Relaxed structures: Y2Ti2O3S3

In Y2Ti2O3S3, every Ti atom was replaced by Cr or Fe. Each began in the structure of Y2Ti2O3S3, and the atoms and the lattice relaxed within its symmetry.

Y2Cr2O3S3 (P-4m2), held on the lattice of Y2Ti2O3S3, spin-polarized, relaxed in PBEsol (VASP):
{"group": "P-4m2", "cell": {"a": 3.67, "c": 12.305}, "sites": [["Cr", "2e", 0, 0, 0.1681], ["O", "1a", 0, 0, 0], ["O", "2g", 0, 0.5, 0.8722], ["S", "1d", 0, 0, 0.5], ["S", "2g", 0, 0.5, 0.2798], ["Y", "1b", 0.5, 0.5, 0], ["Y", "1c", 0.5, 0.5, 0.5]]}
